Tetragonal HfTa2N from first principles

The starting structure is a calculated one from the Alexandria database (agm005727881).

Structure relaxed by r2SCAN in our DFT code. Relaxed separately: PBEsol (our DFT code).

Computing times, on virtual CPUs of a shared AMD EPYC server
Method | k-points | One run
r2SCAN (our DFT code) | 11×11×4 | 53 s on 1 CPU
PBEsol (our DFT code) | 11×11×4 | 34 s on 1 CPU
r2SCAN+SOC (VASP) | 11×11×4 | not given
MS1 (VASP) | 11×11×4 | not given
r2SCAN+D3(BJ) (our DFT code) | 11×11×4 | 26 s on 1 CPU
HSE06 (our DFT code) | 9×9×3 | 57 s on 4 CPUs
One run is the wall time to compute the 8-atom cell from scratch, at fixed geometry with those k-points, plus any analysis of its bands, orbitals and charges, which differs between methods.

The resistivity is only the part that phonons cause in a perfect, ordered crystal, by the Boltzmann equation with harmonic phonons and no thermal expansion. In tests, half of 74 compounds measured 1.1 to 2 times r2SCAN's value, or 1.2 to 2.1 times PBEsol's, in part from their defects. A quarter measured more, carbides often several times as much, and a few about a third less than was computed. Spin-orbit coupling is left out, and can matter with Hf or Ta: in tests with Ta, W, Re, Ir and Pt, leaving it out put the resistivity 4 to 36% low. The mean over directions is the inverse of the mean conductivity, and is near a polycrystal's value.

The crystal is tetragonal (P4/nmm). Its primitive cell in extended XYZ format, in Å:
8
Lattice="3.2902 0 0 0 3.2902 0 0 0 11.1623" pbc="T T T"
N 1.645 0 10.1
N 0 1.645 1.062
Hf 1.645 0 1.118
Hf 0 1.645 10.044
Ta 1.645 0 4.753
Ta 0 1.645 6.41
Ta 1.645 0 7.97
Ta 0 1.645 3.193

Formation energy (eV/atom): r2SCAN gives −0.906, PBEsol gives −0.897
Volume per atom (Å³): r2SCAN gives 15.10, PBEsol gives 14.82
Resistivity from phonons at 300 K (mean over directions), in μΩ cm: r2SCAN gives 34.3, PBEsol gives 29.3
Bulk modulus (GPa): PBEsol gives 228

It has no band gap in r2SCAN, and the states at the Fermi level are mainly Ta d. It has none in HSE06 either.

At 0 K, r2SCAN finds no imaginary vibration in a supercell of 256 atoms.